Computed properties of Ir4AlGa3 (Im-3m)

Ir4AlGa3 was modelled from IrGa (Pm-3m) by replacing 25% of the Ga by Al in an ordered pattern.

VASP relaxed the cell in PBEsol, with PBE PAW potentials (Al, Ga_d, Ir), a 450 eV cutoff, Gaussian smearing of 0.1 eV. A copy was also relaxed with the machine-learned potential PET-OMAD-S and r2SCAN+rVV10 (VASP).

Computing times, on virtual CPUs of a shared server
Method | k-points | One run
PBEsol (VASP) | 8×8×8 | 48 s on 1 CPU
r2SCAN+rVV10 (VASP) | 8×8×8 | 4 min on 1 CPU
PET-OMAD-S | n/a | under 1 s on 1 CPU
One run is the wall time to compute the 8-atom cell from scratch, at fixed geometry with those k-points, plus any analysis of its bands, orbitals and charges, which differs between methods.

The density of states is a broadened average over interpolated bands, and can be 20% or more from the value at the Fermi level itself. The orbitals' densities at the program's own Fermi level add up to more than the PBEsol density of states. Two such values in three are over 10% too low, and some by half.

data_Ir4AlGa3
_symmetry_space_group_name_H-M 'Im-3m'
_symmetry_Int_Tables_number 229
_cell_length_a 6.027
_cell_length_b 6.027
_cell_length_c 6.027
_cell_angle_alpha 90
_cell_angle_beta 90
_cell_angle_gamma 90
loop_
_atom_site_label
_atom_site_fract_x
_atom_site_fract_y
_atom_site_fract_z
Al1 0 0 0
Ga1 0 0 0.5
Ir1 0.25 0.25 0.25

At 0 K, PBEsol finds no imaginary vibration at the zone centre. Its PBEsol energy of mixing from IrGa and IrAl in the Pm-3m structure is +9 meV/atom.

Property | PBEsol | PET-OMAD-S | r2SCAN+rVV10
Formation energy (eV/atom) | −0.533 | −0.528 | −0.603
Volume per atom (Å³) | 13.69 | 13.65 | 13.67
Bulk modulus (GPa) | 247 | 223 | n/a
Density of states within 0.4 eV of E_F (states/eV per atom) | 0.34 | n/a | 0.32
Shear modulus (GPa) | 64 | 80 | n/a
Debye temperature from elasticity (K) | 288 | 320 | n/a

It has no band gap in PBEsol, and the states at the Fermi level are mainly Ir d.